Crystal record: LaScCu2 (Fm-3m)

This crystal was built from LaScZn2 (Fm-3m) by replacing Zn by Cu.

Our DFT code relaxed the cell in r2SCAN, with our DFT code's soft PAW datasets, plane waves to 500 eV, Gaussian smearing of 0.1 eV. A copy was also relaxed with PBEsol (our DFT code).

Computing times, on virtual CPUs of a shared AMD EPYC server
Method | k-points | One run
r2SCAN (our DFT code) | 9×9×9 | 19 s on 1 CPU
PBEsol (our DFT code) | 9×9×9 | 18 s on 1 CPU
TPSS (VASP) | 9×9×9 | not given
HSE06 (our DFT code) | 7×7×7 | 43 s on 2 CPUs
HISS (our DFT code) | 7×7×7 | 42 s on 2 CPUs
One run is the wall time to compute the 4-atom cell from scratch, at fixed geometry with those k-points, plus any analysis of its bands, orbitals and charges, which differs between methods.

A machine-learned potential finds that this structure, once disturbed, distorts and gains at least 39 meV per atom. The plasma energy is the unscreened one, from the bands' slopes on the Fermi surface, which was sampled on a fine grid of its own, and not on the k-mesh. It is not the plasmon's energy, which is shifted by transitions between bands. Among metals that have been measured, Drude fits to optical data mostly come within 10% of such values for simple and noble metals. They are up to about 40% lower for transition metals and their compounds, and lower still for strongly correlated ones. The product ρλ of resistivity and mean free path follows from the Fermi surface alone, which was sampled on a fine grid of its own, and not on the k-mesh. It assumes one mean free path λ for all electrons, and gives neither ρ nor λ by itself. The smaller it is, the less resistivity a thin film's or wire's surfaces add. As a guide to real films it is rough: among metals that have been measured, fits to resistivity against thickness match it for some, and are larger for most, at times tenfold.

The crystal is cubic (Fm-3m). Its primitive cell in extended XYZ format, in Å:
4
Lattice="0 3.4674 3.4674 3.4674 0 3.4674 3.4674 3.4674 0" pbc="T T T"
Sc 3.467 3.467 3.467
Cu 1.734 1.734 1.734
Cu 5.201 5.201 5.201
La 0 0 0

At 0 K, the machine-learned potential PET-OMAD-S finds it unstable, with imaginary vibration in a supercell of 32 atoms (down to 36i cm⁻¹).

Property | Method and value
Formation energy (eV/atom) | r2SCAN gives −0.111, PBEsol gives −0.091
Volume per atom (Å³) | r2SCAN gives 20.84, PBEsol gives 20.08
Drude plasma energy (mean over directions), in eV | r2SCAN gives 4.65, PBEsol gives 4.65
Resistivity times mean free path, ρλ (mean over directions), in 10⁻¹⁶ Ω m² | r2SCAN gives 11.3, PBEsol gives 10.6

It has no band gap in r2SCAN, and the states at the Fermi level are mainly Sc d and La d. It has none in HSE06 or HISS either.